Relaxed structures: ZnS

In ZnS, one Zn atom in 16 (site 2 of 2) was replaced by Ti, Nb or Re. All runs used one cell of 32 atoms, in which the atoms and the lattice relaxed.

Ti substituting for Zn (site 2 of 2) in ZnS (P63mc), 1 in 16, spin-polarized, relaxed in r2SCAN (our DFT code):
{"group": "P3m1", "cell": {"a": 7.647, "c": 12.524}, "sites": [["S", "1a", 0, 0, 0.5532], ["S", "1b", "1/3", "2/3", 0.3133], ["S", "1b", "1/3", "2/3", 0.812], ["S", "1c", "2/3", "1/3", 0.0647], ["S", "3d", 0.167, 0.3339, 0.0626], ["S", "3d", 0.334, 0.167, 0.3113], ["S", "3d", 0.3426, 0.1713, 0.8161], ["S", "3d", 0.5002, 0.0005, 0.5625], ["Ti", "1a", 0, 0, 0.7491], ["Zn", "1b", "1/3", "2/3", 0.5003], ["Zn", "1b", "1/3", "2/3", 0.9992], ["Zn", "1c", "2/3", "1/3", 0.2503], ["Zn", "3d", 0.167, 0.3341, 0.2499], ["Zn", "3d", 0.3353, 0.1677, 0.0025], ["Zn", "3d", 0.3357, 0.1678, 0.4976], ["Zn", "3d", 0.5004, 0.0008, 0.7501]]}

Ti substituting for Zn (site 2 of 2) in ZnS (P63mc), 1 in 16, spin-polarized, relaxed in PBEsol (our DFT code):
{"group": "P3m1", "cell": {"a": 7.595, "c": 12.443}, "sites": [["S", "1a", 0, 0, 0.5553], ["S", "1b", "1/3", "2/3", 0.3132], ["S", "1b", "1/3", "2/3", 0.8124], ["S", "1c", "2/3", "1/3", 0.0641], ["S", "3d", 0.167, 0.3339, 0.0626], ["S", "3d", 0.3338, 0.1669, 0.3116], ["S", "3d", 0.3393, 0.1696, 0.8153], ["S", "3d", 0.5001, 0.0003, 0.5625], ["Ti", "1a", 0, 0, 0.7491], ["Zn", "1b", "1/3", "2/3", 0.5], ["Zn", "1b", "1/3", "2/3", 0.9994], ["Zn", "1c", "2/3", "1/3", 0.2502], ["Zn", "3d", 0.167, 0.334, 0.2499], ["Zn", "3d", 0.3347, 0.1673, 0.0023], ["Zn", "3d", 0.3359, 0.1679, 0.4979], ["Zn", "3d", 0.5001, 0.0002, 0.7499]]}

Ti substituting for Zn (site 2 of 2) in ZnS (P63mc), 1 in 16, spin-polarized, relaxed in r2SCAN+D3(BJ)-ATM (our DFT code):
{"group": "P3m1", "cell": {"a": 7.617, "c": 12.477}, "sites": [["S", "1a", 0, 0, 0.5532], ["S", "1b", "1/3", "2/3", 0.3134], ["S", "1b", "1/3", "2/3", 0.812], ["S", "1c", "2/3", "1/3", 0.0647], ["S", "3d", 0.167, 0.334, 0.0626], ["S", "3d", 0.3339, 0.167, 0.3113], ["S", "3d", 0.3426, 0.1713, 0.8161], ["S", "3d", 0.5002, 0.0005, 0.5625], ["Ti", "1a", 0, 0, 0.7491], ["Zn", "1b", "1/3", "2/3", 0.5003], ["Zn", "1b", "1/3", "2/3", 0.9992], ["Zn", "1c", "2/3", "1/3", 0.2503], ["Zn", "3d", 0.167, 0.3341, 0.2499], ["Zn", "3d", 0.3353, 0.1676, 0.0025], ["Zn", "3d", 0.3357, 0.1679, 0.4976], ["Zn", "3d", 0.5004, 0.0007, 0.7501]]}

Ti substituting for Zn (site 2 of 2) in ZnS (P63mc), 1 in 16, spin-polarized, relaxed in HSE06 (VASP):
{"group": "P3m1", "cell": {"a": 7.698, "c": 12.587}, "sites": [["S", "1a", 0, 0, 0.5529], ["S", "1b", "1/3", "2/3", 0.3132], ["S", "1b", "1/3", "2/3", 0.8118], ["S", "1c", "2/3", "1/3", 0.0646], ["S", "3d", 0.167, 0.3339, 0.0625], ["S", "3d", 0.334, 0.167, 0.3112], ["S", "3d", 0.3429, 0.1715, 0.8161], ["S", "3d", 0.5002, 0.0005, 0.5624], ["Ti", "1a", 0, 0, 0.7489], ["Zn", "1b", "1/3", "2/3", 0.5005], ["Zn", "1b", "1/3", "2/3", 0.9993], ["Zn", "1c", "2/3", "1/3", 0.2504], ["Zn", "3d", 0.167, 0.334, 0.2499], ["Zn", "3d", 0.3353, 0.1677, 0.0026], ["Zn", "3d", 0.3356, 0.1678, 0.4977], ["Zn", "3d", 0.5006, 0.0012, 0.7504]]}

Nb substituting for Zn (site 2 of 2) in ZnS (P63mc), 1 in 16, spin-polarized, relaxed in r2SCAN (our DFT code):
{"group": "P3m1", "cell": {"a": 7.668, "c": 12.502}, "sites": [["Nb", "1a", 0, 0, 0.7573], ["S", "1a", 0, 0, 0.5585], ["S", "1b", "1/3", "2/3", 0.3118], ["S", "1b", "1/3", "2/3", 0.812], ["S", "1c", "2/3", "1/3", 0.0658], ["S", "3d", 0.1667, 0.3335, 0.0617], ["S", "3d", 0.3329, 0.1664, 0.3116], ["S", "3d", 0.3505, 0.1752, 0.8153], ["S", "3d", 0.5, 0.0001, 0.561], ["Zn", "1b", "1/3", "2/3", 0.4991], ["Zn", "1b", "1/3", "2/3", 0.9994], ["Zn", "1c", "2/3", "1/3", 0.2524], ["Zn", "3d", 0.003, 0.5015, 0.7476], ["Zn", "3d", 0.1669, 0.3338, 0.2496], ["Zn", "3d", 0.3337, 0.1668, 0.4984], ["Zn", "3d", 0.3366, 0.1683, 0.0027]]}

Nb substituting for Zn (site 2 of 2) in ZnS (P63mc), 1 in 16, spin-polarized, relaxed in PBEsol (our DFT code):
{"group": "P3m1", "cell": {"a": 7.61, "c": 12.436}, "sites": [["Nb", "1a", 0, 0, 0.7559], ["S", "1a", 0, 0, 0.5588], ["S", "1b", "1/3", "2/3", 0.3122], ["S", "1b", "1/3", "2/3", 0.8123], ["S", "1c", "2/3", "1/3", 0.0649], ["S", "3d", 0.1669, 0.3338, 0.0621], ["S", "3d", 0.333, 0.1665, 0.3116], ["S", "3d", 0.3472, 0.1736, 0.8153], ["S", "3d", 0.5001, 0.0002, 0.5612], ["Zn", "1b", "1/3", "2/3", 0.4991], ["Zn", "1b", "1/3", "2/3", 0.9995], ["Zn", "1c", "2/3", "1/3", 0.2515], ["Zn", "3d", 0.0027, 0.5014, 0.7476], ["Zn", "3d", 0.1669, 0.3339, 0.2497], ["Zn", "3d", 0.3341, 0.1671, 0.4982], ["Zn", "3d", 0.3352, 0.1676, 0.0028]]}

Nb substituting for Zn (site 2 of 2) in ZnS (P63mc), 1 in 16, spin-polarized, relaxed in r2SCAN+D3(BJ)-ATM (our DFT code):
{"group": "P3m1", "cell": {"a": 7.638, "c": 12.456}, "sites": [["Nb", "1a", 0, 0, 0.7574], ["S", "1a", 0, 0, 0.5584], ["S", "1b", "1/3", "2/3", 0.3118], ["S", "1b", "1/3", "2/3", 0.8121], ["S", "1c", "2/3", "1/3", 0.0659], ["S", "3d", 0.1667, 0.3335, 0.0617], ["S", "3d", 0.3328, 0.1664, 0.3116], ["S", "3d", 0.3509, 0.1754, 0.8154], ["S", "3d", 0.5001, 0.0001, 0.561], ["Zn", "1b", "1/3", "2/3", 0.4991], ["Zn", "1b", "1/3", "2/3", 0.9994], ["Zn", "1c", "2/3", "1/3", 0.2524], ["Zn", "3d", 0.003, 0.5015, 0.7475], ["Zn", "3d", 0.1669, 0.3338, 0.2495], ["Zn", "3d", 0.3336, 0.1668, 0.4984], ["Zn", "3d", 0.3366, 0.1683, 0.0027]]}

Nb substituting for Zn (site 2 of 2) in ZnS (P63mc), 1 in 16, spin-polarized, relaxed in HSE06 (our DFT code):
{"group": "P3m1", "cell": {"a": 7.719, "c": 12.571}, "sites": [["Nb", "1a", 0, 0, 0.757], ["S", "1a", 0, 0, 0.5592], ["S", "1b", "1/3", "2/3", 0.3116], ["S", "1b", "1/3", "2/3", 0.8121], ["S", "1c", "2/3", "1/3", 0.0653], ["S", "3d", 0, 0.5, 0.561], ["S", "3d", 0.1667, 0.3334, 0.0616], ["S", "3d", 0.3329, 0.1665, 0.3116], ["S", "3d", 0.3487, 0.1744, 0.8147], ["Zn", "1b", "1/3", "2/3", 0.4992], ["Zn", "1b", "1/3", "2/3", 0.9997], ["Zn", "1c", "2/3", "1/3", 0.2522], ["Zn", "3d", 0.0031, 0.5016, 0.7478], ["Zn", "3d", 0.1668, 0.3337, 0.2497], ["Zn", "3d", 0.3337, 0.1668, 0.4988], ["Zn", "3d", 0.3365, 0.1682, 0.0027]]}

Re substituting for Zn (site 2 of 2) in ZnS (P63mc), 1 in 16, spin-polarized, relaxed in r2SCAN (our DFT code):
{"group": "P3m1", "cell": {"a": 7.627, "c": 12.448}, "sites": [["Re", "1a", 0, 0, 0.7565], ["S", "1a", 0, 0, 0.5692], ["S", "1b", "1/3", "2/3", 0.3117], ["S", "1b", "1/3", "2/3", 0.8123], ["S", "1c", "2/3", "1/3", 0.0627], ["S", "3d", 0.0002, 0.5001, 0.5615], ["S", "3d", 0.1666, 0.3332, 0.0616], ["S", "3d", 0.3319, 0.1659, 0.8113], ["S", "3d", 0.3323, 0.1661, 0.3128], ["Zn", "1b", "1/3", "2/3", 0.4992], ["Zn", "1b", "1/3", "2/3", 0.9993], ["Zn", "1c", "2/3", "1/3", 0.2514], ["Zn", "3d", 0.0011, 0.5005, 0.7487], ["Zn", "3d", 0.1667, 0.3334, 0.2494], ["Zn", "3d", 0.3314, 0.1657, 0.5005], ["Zn", "3d", 0.3344, 0.1672, 0.0002]]}

Re substituting for Zn (site 2 of 2) in ZnS (P63mc), 1 in 16, spin-polarized, relaxed in PBEsol (our DFT code):
{"group": "P3m1", "cell": {"a": 7.576, "c": 12.377}, "sites": [["Re", "1a", 0, 0, 0.7565], ["S", "1a", 0, 0, 0.5702], ["S", "1b", "1/3", "2/3", 0.3119], ["S", "1b", "1/3", "2/3", 0.8123], ["S", "1c", "2/3", "1/3", 0.0621], ["S", "3d", 0.0001, 0.5, 0.5615], ["S", "3d", 0.1667, 0.3335, 0.0617], ["S", "3d", 0.3298, 0.1649, 0.8114], ["S", "3d", 0.3323, 0.1662, 0.3127], ["Zn", "1b", "1/3", "2/3", 0.4992], ["Zn", "1b", "1/3", "2/3", 0.999], ["Zn", "1c", "2/3", "1/3", 0.251], ["Zn", "3d", 0.0008, 0.5004, 0.7486], ["Zn", "3d", 0.1668, 0.3335, 0.2494], ["Zn", "3d", 0.3314, 0.1657, 0.5003], ["Zn", "3d", 0.3337, 0.1669, 0.0003]]}

Re substituting for Zn (site 2 of 2) in ZnS (P63mc), 1 in 16, spin-polarized, relaxed in r2SCAN+D3(BJ)-ATM (our DFT code):
{"group": "P3m1", "cell": {"a": 7.597, "c": 12.401}, "sites": [["Re", "1a", 0, 0, 0.7568], ["S", "1a", 0, 0, 0.5692], ["S", "1b", "1/3", "2/3", 0.3117], ["S", "1b", "1/3", "2/3", 0.8122], ["S", "1c", "2/3", "1/3", 0.0629], ["S", "3d", 0.0002, 0.5001, 0.5614], ["S", "3d", 0.1666, 0.3332, 0.0615], ["S", "3d", 0.3322, 0.1661, 0.3128], ["S", "3d", 0.3326, 0.1663, 0.8114], ["Zn", "1b", "1/3", "2/3", 0.4992], ["Zn", "1b", "1/3", "2/3", 0.9992], ["Zn", "1c", "2/3", "1/3", 0.2515], ["Zn", "3d", 0.0012, 0.5006, 0.7485], ["Zn", "3d", 0.1667, 0.3334, 0.2493], ["Zn", "3d", 0.3313, 0.1656, 0.5005], ["Zn", "3d", 0.3345, 0.1673, 0.0002]]}

Re substituting for Zn (site 2 of 2) in ZnS (P63mc), 1 in 16, spin-polarized, relaxed in HSE06 (VASP):
{"group": "P3m1", "cell": {"a": 7.675, "c": 12.51}, "sites": [["Re", "1a", 0, 0, 0.7569], ["S", "1a", 0, 0, 0.5701], ["S", "1b", "1/3", "2/3", 0.3114], ["S", "1b", "1/3", "2/3", 0.8124], ["S", "1c", "2/3", "1/3", 0.0623], ["S", "3d", 0.0004, 0.5002, 0.5613], ["S", "3d", 0.1666, 0.3331, 0.0615], ["S", "3d", 0.3309, 0.1654, 0.8108], ["S", "3d", 0.3323, 0.1661, 0.313], ["Zn", "1b", "1/3", "2/3", 0.499], ["Zn", "1b", "1/3", "2/3", 0.9997], ["Zn", "1c", "2/3", "1/3", 0.2515], ["Zn", "3d", 0.0016, 0.5008, 0.7485], ["Zn", "3d", 0.1666, 0.3332, 0.2495], ["Zn", "3d", 0.3313, 0.1656, 0.5011], ["Zn", "3d", 0.3342, 0.1671, 0]]}
